Orthorhombic Ti2Br5Cl from first principles

Ti2Br5Cl was modelled from Zr2Br5Cl (Amm2) by replacing Zr by Ti.

How was it computed?
r2SCAN+D3(BJ): meta-GGA DFT (our DFT code), gave the structure
HSE06+D3(BJ): hybrid DFT (our DFT code), relaxed for itself
rVV10: plane-wave DFT (our DFT code), relaxed for itself
PBEsol+SOC: plane-wave DFT (VASP), at the r2SCAN+D3(BJ) geometry

Computing times, on virtual CPUs of a shared AMD EPYC server
Method | k-points | One run
r2SCAN+D3(BJ) (our DFT code) | 6×7×7 | 87 s on 1 CPU
rVV10 (our DFT code) | 6×7×7 | 57 s on 1 CPU
PBEsol+SOC (VASP) | 6×7×7 | not given
r2SCAN (our DFT code) | 6×7×7 | 64 s on 1 CPU
HISS (our DFT code) | 4×4×4 | 61 s on 2 CPUs
HSE06+D3(BJ) (our DFT code) | 3×3×3 | 64 s on 1 CPU
PBEsol+DMFT (w2dynamics) | 6×6×6 | not given
One run is the wall time to compute the 8-atom cell from scratch, at fixed geometry with those k-points, plus any analysis of its bands, orbitals and charges, which differs between methods. Semilocal runs correct the energies, forces and stresses of HSE06+D3(BJ) (our DFT code) for a coarse k-mesh, and a single run's time leaves them out. DMFT's k-points and times are for primitive cells, which can have fewer atoms, and one run covers its bands and all the iterations of its loop.

The formation energy's elemental references include the Br2 molecule. HSE06+D3(BJ) (our DFT code): In tests on layered crystals, this functional made a layer's own lattice about 1% too small, and put the layers about 3% too close. The HSE06+D3(BJ) k-mesh is coarse, which can put its gap about 0.05 eV off. A review of the runs doubts the band gap and formation energy from HISS (our DFT code) and HSE06+D3(BJ) (our DFT code), as a missing or small moment may come from starting with too little spin, or none.

What does the calculation predict?
Band gap (eV): r2SCAN+D3(BJ) gives 0.45, HSE06+D3(BJ) gives 1.54, rVV10 gives 0.02, PBEsol+SOC gives 0.08
Formation energy (eV/atom): r2SCAN+D3(BJ) gives −1.687, HSE06+D3(BJ) gives −1.642, rVV10 gives −1.569
Volume per atom (Å³): r2SCAN+D3(BJ) gives 27.54, HSE06+D3(BJ) gives 26.24, rVV10 gives 27.46
Bulk modulus (GPa): r2SCAN+D3(BJ) gives 16, rVV10 gives 18
Shear modulus (GPa): r2SCAN+D3(BJ) gives 10, rVV10 gives 10
Highest phonon at Γ (cm⁻¹): rVV10 gives 326

In r2SCAN+D3(BJ) the valence edge is mainly Ti d; the conduction edge is mainly Ti d. Dynamical mean-field theory (PBEsol+DMFT in w2dynamics; U = 4.6 eV and J = 0.57 eV on Ti d; a static U of 3 eV on Br p and 4 eV on Cl p) describes the paramagnet at 600 K. Such results depend on U and J, and some true Mott insulators stay metals. The paramagnet is a Fermi liquid. It has a mass enhancement of 1.7 and no large unscreened d moment.

What is known of its stability?
At 0 K, rVV10 finds no imaginary vibration at the zone centre.

Where are the atoms?
The crystal is orthorhombic (Amm2). Its primitive cell in extended XYZ format, in Å:
8
Lattice="5.9139 0 0 0 5.734 3.2486 0 -5.734 3.2486" pbc="T T T"
Cl 2.957 0 1.966
Br 0 0 4.477
Br 0 1.752 1.058
Br 0 -1.752 1.058
Br 2.957 1.844 5.448
Br 2.957 -1.844 5.448
Ti 4.309 0 0.008
Ti 1.605 0 0.008